Relaxed structures: BaCaBi2O4I2

Biaxial strain was applied to BaCaBi2O4I2 in the (001) plane. Positive strain is tensile. Indices refer to the conventional cell of the ordered crystal (Amm2). The atoms and the rest of the lattice relaxed, so that the only stress is the imposed one.

BaCaBi2O4I2 (Amm2), relaxed in r2SCAN:
{"group": "Amm2", "cell": {"a": 5.772, "b": 5.886, "c": 13.921}, "sites": [["Ba", "2b", 0.5, 0, 0.1023], ["Bi", "2a", 0, 0, 0.5662], ["Bi", "2b", 0.5, 0, 0.4217], ["Ca", "2a", 0, 0, 0.919], ["I", "2a", 0, 0, 0.2525], ["I", "2b", 0.5, 0, 0.7644], ["O", "8f", 0.2444, 0.2311, 0.4935]]}

BaCaBi2O4I2 (Amm2), relaxed in PBEsol:
{"group": "Amm2", "cell": {"a": 5.743, "b": 5.832, "c": 13.586}, "sites": [["Ba", "2b", 0.5, 0, 0.1027], ["Bi", "2a", 0, 0, 0.569], ["Bi", "2b", 0.5, 0, 0.4193], ["Ca", "2a", 0, 0, 0.9181], ["I", "2a", 0, 0, 0.2527], ["I", "2b", 0.5, 0, 0.7634], ["O", "8f", 0.2446, 0.2337, 0.4937]]}

BaCaBi2O4I2 (Amm2), +1% biaxial strain in the (001) plane, relaxed in r2SCAN:
{"group": "Amm2", "cell": {"a": 5.83, "b": 5.945, "c": 13.783}, "sites": [["Ba", "2b", 0.5, 0, 0.1017], ["Bi", "2a", 0, 0, 0.5662], ["Bi", "2b", 0.5, 0, 0.4223], ["Ca", "2a", 0, 0, 0.9203], ["I", "2a", 0, 0, 0.251], ["I", "2b", 0.5, 0, 0.7641], ["O", "8f", 0.2441, 0.2299, 0.4936]]}

BaCaBi2O4I2 (Amm2), +1% biaxial strain in the (001) plane, relaxed in PBEsol:
{"group": "Amm2", "cell": {"a": 5.801, "b": 5.89, "c": 13.444}, "sites": [["Ba", "2b", 0.5, 0, 0.1021], ["Bi", "2a", 0, 0, 0.5691], ["Bi", "2b", 0.5, 0, 0.4199], ["Ca", "2a", 0, 0, 0.9194], ["I", "2a", 0, 0, 0.2513], ["I", "2b", 0.5, 0, 0.7631], ["O", "8f", 0.2443, 0.2326, 0.4938]]}

BaCaBi2O4I2 (Amm2), +2% biaxial strain in the (001) plane, relaxed in r2SCAN:
{"group": "Amm2", "cell": {"a": 5.888, "b": 6.004, "c": 13.647}, "sites": [["Ba", "2b", 0.5, 0, 0.1011], ["Bi", "2a", 0, 0, 0.5662], ["Bi", "2b", 0.5, 0, 0.4229], ["Ca", "2a", 0, 0, 0.9218], ["I", "2a", 0, 0, 0.2494], ["I", "2b", 0.5, 0, 0.7639], ["O", "8f", 0.2438, 0.2287, 0.4937]]}

BaCaBi2O4I2 (Amm2), +2% biaxial strain in the (001) plane, relaxed in PBEsol:
{"group": "Amm2", "cell": {"a": 5.858, "b": 5.948, "c": 13.304}, "sites": [["Ba", "2b", 0.5, 0, 0.1014], ["Bi", "2a", 0, 0, 0.5692], ["Bi", "2b", 0.5, 0, 0.4205], ["Ca", "2a", 0, 0, 0.921], ["I", "2a", 0, 0, 0.2496], ["I", "2b", 0.5, 0, 0.7629], ["O", "8f", 0.2441, 0.2314, 0.4939]]}

BaCaBi2O4I2 (Amm2), +3% biaxial strain in the (001) plane, relaxed in r2SCAN:
{"group": "Amm2", "cell": {"a": 5.945, "b": 6.063, "c": 13.512}, "sites": [["Ba", "2b", 0.5, 0, 0.1004], ["Bi", "2a", 0, 0, 0.5663], ["Bi", "2b", 0.5, 0, 0.4235], ["Ca", "2a", 0, 0, 0.9235], ["I", "2a", 0, 0, 0.2475], ["I", "2b", 0.5, 0, 0.7637], ["O", "8f", 0.2436, 0.2275, 0.4938]]}

BaCaBi2O4I2 (Amm2), +3% biaxial strain in the (001) plane, relaxed in PBEsol:
{"group": "Amm2", "cell": {"a": 5.916, "b": 6.007, "c": 13.165}, "sites": [["Ba", "2b", 0.5, 0, 0.1007], ["Bi", "2a", 0, 0, 0.5692], ["Bi", "2b", 0.5, 0, 0.4211], ["Ca", "2a", 0, 0, 0.9226], ["I", "2a", 0, 0, 0.2478], ["I", "2b", 0.5, 0, 0.7628], ["O", "8f", 0.2438, 0.2303, 0.4939]]}

BaCaBi2O4I2 (Amm2), +3% biaxial strain in the (001) plane, other dimensions held, relaxed in r2SCAN:
{"group": "Amm2", "cell": {"a": 5.945, "b": 6.063, "c": 13.921}, "sites": [["Ba", "2b", 0.5, 0, 0.0994], ["Bi", "2a", 0, 0, 0.5642], ["Bi", "2b", 0.5, 0, 0.425], ["Ca", "2a", 0, 0, 0.9247], ["I", "2a", 0, 0, 0.2465], ["I", "2b", 0.5, 0, 0.7649], ["O", "8f", 0.2437, 0.2277, 0.4938]]}

BaCaBi2O4I2 (Amm2), +3% biaxial strain in the (001) plane, other dimensions held, relaxed in PBEsol:
{"group": "Amm2", "cell": {"a": 5.916, "b": 6.007, "c": 13.586}, "sites": [["Ba", "2b", 0.5, 0, 0.0996], ["Bi", "2a", 0, 0, 0.5669], ["Bi", "2b", 0.5, 0, 0.4228], ["Ca", "2a", 0, 0, 0.924], ["I", "2a", 0, 0, 0.2469], ["I", "2b", 0.5, 0, 0.7638], ["O", "8f", 0.244, 0.2304, 0.494]]}
